Magnetic moments of HoCo6Ga6 (Immm)

The starting structure is Materials Project mp-1212396.

Method
VASP relaxed the atoms and the lattice in PBE, with PBE PAW potentials (Co, Ga_d, Ho_3), a 520 eV cutoff, Gaussian smearing of 0.1 eV and 6×6×6 k-points along the computed cell's own vectors. The spins are collinear and spin–orbit coupling is left out, so no moment has an orbital part. An atom's moment is the part within a sphere round it, so the atoms' moments needn't add up to the cell's. In a test, such moments on V to Ni lay typically 0.2 to 0.4 μB from measured ordered moments. In a test, a search of spin orders like the one below ended with antiparallel spins for three in four known antiferromagnets, and with parallel ones for seven in eight ferromagnets.

Computing times, on virtual CPUs of a shared Intel Xeon server
Method | k-points | Work | Runs | Total CPU time
PBE (VASP) | 6×6×6 | 1 cell of 13 atoms, relaxed | 6 | 4.8 h
A total includes any relaxation, mostly from another method's geometry, and further runs for band edges, spin states, other properties or references, whose cells and meshes can differ.

The 4f electrons of Ho are frozen in the core, as in Ho³⁺, so no computed moment includes theirs. By Hund's rules the free ion has 10 μB, from spin and orbit together, and a crystal's field can lower that. The PBE formation energy is against the pure elements, each relaxed by the same method, and has no fitted corrections. In a test on known compounds, such values lay typically 0.05 eV per atom from measured enthalpies, and over 0.18 in one case of ten. It doesn't show whether the crystal is stable against other compounds.

Structure
The crystal is orthorhombic (Immm). Its 13-atom cell in POSCAR format:
HoCo6Ga6
1.0
-2.5225 4.0846 4.3096
2.5225 -4.0846 4.3096
2.5225 4.0846 -4.3096
Co Ga Ho
6 6 1
Direct
0.7599 0.5 0.2599
0.2401 0.5 0.7401
0.5 0.5 0.5
0 0 0.5
0 0.5 0
0.5 0 0
0.344 0.344 0
0.656 0.656 0
0.3409 0 0.3409
0.6591 0 0.6591
0.1839 0.6839 0.5
0.8161 0.3161 0.5
0 0 0

Spin moments in μB, without the 4f electrons of Ho, in the same order of atoms:
PBE: 0.70 0.70 0.45 0.45 0.45 0.45 −0.02 −0.02 −0.03 −0.03 −0.02 −0.02 −0.07

Results
Net spin moment of the 13-atom cell, without the 4f electrons of Ho: PBE gives 2.92 μB
Formation energy: PBE gives −0.327 eV/atom
Volume: PBE gives 13.66 Å³ per atom

In PBE the state given has parallel spins, and no gap or one of under 0.1 eV. Its spins started with sizes of 2.5 μB on Co. The crystal was first relaxed from a start with parallel spins, and two other patterns of signs were then tried at that geometry. The first state is the one given. The nearest other had antiparallel spins that cancel, and lay within 1 meV per atom of Co of it, above or below. So small a difference leaves the true order open. The relaxation kept the symmetry of the atoms and their starting spins. Any distortions of under 0.02 Å were then averaged out.